Monoclinic Y2Pt6Si from first principles

The starting structure is a calculated one from the Alexandria database (agm005729720).

Method
r2SCAN: meta-GGA DFT (our DFT code), gave the structure
HSE06: hybrid DFT (our DFT code), at the r2SCAN geometry
PBEsol: plane-wave DFT (our DFT code), relaxed for itself
PET-MAD-S 1.6: machine-learned potential, relaxed for itself

Computing times, on virtual CPUs of a shared AMD EPYC server
Method | k-points | One run
r2SCAN (our DFT code) | 7×7×6 | 1.7 min on 1 CPU
r2SCAN (VASP) | 7×7×6 | not given
PBEsol (our DFT code) | 7×7×6 | 63 s on 1 CPU
OFR2 (VASP) | 7×7×6 | not given
r2SCAN+SOC (our DFT code) | 7×7×6 | 76 s on 4 CPUs
HSE06 (our DFT code) | 7×7×6 | 66 s on 8 CPUs
PET-MAD-S 1.6 | n/a | under 1 s on 1 CPU
One run is the wall time to compute the 9-atom cell from scratch, at fixed geometry with those k-points, plus any analysis of its bands, orbitals and charges, which differs between methods.

HSE06 tends to make a metal's bands too wide and its moments too large, so a GGA is often nearer to measurement. The density of states is a broadened average over interpolated bands, and can be 20% or more from the value at the Fermi level itself.

Structure
The crystal is monoclinic (C2/m). Its primitive cell in extended XYZ format, in Å:
9
Lattice="4.8164 -2.7931 0.0054 4.8164 2.7931 0.0054 -1.5049 0 5.9062" pbc="T T T"
Si 0 0 0
Y 3.213 0 0.842
Y 4.914 0 5.075
Pt 0.123 0 4.159
Pt 8.005 0 1.758
Pt 5.634 -1.37 1.807
Pt 2.494 1.37 4.11
Pt 2.494 -1.37 4.11
Pt 5.634 1.37 1.807

Properties
Property | r2SCAN | HSE06 | PBEsol | PET-MAD-S 1.6
Formation energy (eV/atom) | −1.154 | n/a | −1.069 | −1.130
Volume per atom (Å³) | 17.66 | n/a | 17.31 | 17.73
Bulk modulus (GPa) | n/a | n/a | 186 | 157
Density of states at E_F (states/eV per atom) | 0.37 | 0.28 | 0.38 | n/a
Shear modulus (GPa) | n/a | n/a | 62 | 52
Debye temperature from elasticity (K) | n/a | n/a | 267 | 245
Highest phonon at Γ (cm⁻¹) | n/a | n/a | 442 | 428

It has no band gap in r2SCAN. It has none in HSE06 either.

Stability
At 0 K, PBEsol finds no imaginary vibration at the zone centre.